Relaxed structures: Fe2CoPt3

The amount of Pd in Fe2CoPt3 was varied, by putting it in place of one Pt atom (site 3 of 4) in cells of 24 and 12 atoms. In each cell the atoms and the lattice relaxed.

Fe2CoPt3 (P4/mmm), spin-polarized, relaxed in PBEsol:
{"group": "P4/mmm", "cell": {"a": 2.672, "c": 22.255}, "sites": [["Co", "2g", 0, 0, 0.418], ["Fe", "2g", 0, 0, 0.084], ["Fe", "2g", 0, 0, 0.2518], ["Pt", "1c", 0.5, 0.5, 0], ["Pt", "1d", 0.5, 0.5, 0.5], ["Pt", "2h", 0.5, 0.5, 0.168], ["Pt", "2h", 0.5, 0.5, 0.3359]]}

Fe2CoPt3 (P4/mmm), spin-polarized, relaxed in HSE06:
{"group": "P4/mmm", "cell": {"a": 2.771, "c": 22.175}, "sites": [["Co", "2g", 0, 0, 0.4177], ["Fe", "2g", 0, 0, 0.0839], ["Fe", "2g", 0, 0, 0.2516], ["Pt", "1c", 0.5, 0.5, 0], ["Pt", "1d", 0.5, 0.5, 0.5], ["Pt", "2h", 0.5, 0.5, 0.1677], ["Pt", "2h", 0.5, 0.5, 0.3345]]}

Fe2CoPt3 (P4/mmm), spin-polarized, relaxed in HISS (doubtful: it relaxed to a cell whose proportions differ from the given one's by over 8%):
{"group": "P4/mmm", "cell": {"a": 2.831, "c": 21.718}, "sites": [["Co", "2g", 0, 0, 0.4187], ["Fe", "2g", 0, 0, 0.0844], ["Fe", "2g", 0, 0, 0.2531], ["Pt", "1c", 0.5, 0.5, 0], ["Pt", "1d", 0.5, 0.5, 0.5], ["Pt", "2h", 0.5, 0.5, 0.1685], ["Pt", "2h", 0.5, 0.5, 0.3371]]}

Pd substituting for Pt (site 3 of 4) in Fe2CoPt3 (P4/mmm), 8.33% Pd, spin-polarized, relaxed in PBEsol:
24
Lattice="-2.6752 2.6752 0 -2.6752 -2.6752 0 2.6752 0 22.2223" pbc="T T T"
Pt -1.338 -1.338 0.003
Pt -1.338 1.338 0.004
Fe -2.675 0 1.871
Fe 0 0 1.871
Pt -1.338 -1.338 3.746
Pt -1.338 1.338 3.737
Fe -2.675 0 5.601
Fe 0 0 5.601
Pd -1.338 -1.338 7.468
Pt -1.338 1.338 7.458
Co -2.675 0 9.282
Co 0 0 9.282
Pt -1.338 -1.338 11.099
Pt -1.338 1.338 11.106
Co -2.675 0 12.93
Co 0 0 12.93
Pt -1.338 -1.338 14.752
Pt -1.338 1.338 14.753
Fe -2.675 0 16.627
Fe 0 0 16.627
Pt -1.338 -1.338 18.489
Pt -1.338 1.338 18.49
Fe -2.675 0 20.358
Fe 0 0 20.358

Pd substituting for Pt (site 3 of 4) in Fe2CoPt3 (P4/mmm), 16.7% Pd, spin-polarized, relaxed in PBEsol:
12
Lattice="2.6691 0 0 0 2.6691 0 0 0 22.2471" pbc="T T T"
Pt 1.335 1.335 0.006
Fe 0 0 1.877
Pt 1.335 1.335 3.752
Fe 0 0 5.611
Pd 1.335 1.335 7.472
Co 0 0 9.292
Pt 1.335 1.335 11.106
Co 0 0 12.939
Pt 1.335 1.335 14.767
Fe 0 0 16.643
Pt 1.335 1.335 18.51
Fe 0 0 20.382

Pd substituting for Pt (site 3 of 4) in Fe2CoPt3 (P4/mmm), 16.7% Pd, spin-polarized, relaxed in HSE06:
12
Lattice="2.7764 0 0 0 2.7764 0 0 0 22.1139" pbc="T T T"
Pt 1.388 1.388 0.001
Fe 0 0 1.857
Pt 1.388 1.388 3.71
Fe 0 0 5.562
Pd 1.388 1.388 7.409
Co 0 0 9.243
Pt 1.388 1.388 11.049
Co 0 0 12.874
Pt 1.388 1.388 14.709
Fe 0 0 16.546
Pt 1.388 1.388 18.407
Fe 0 0 20.261
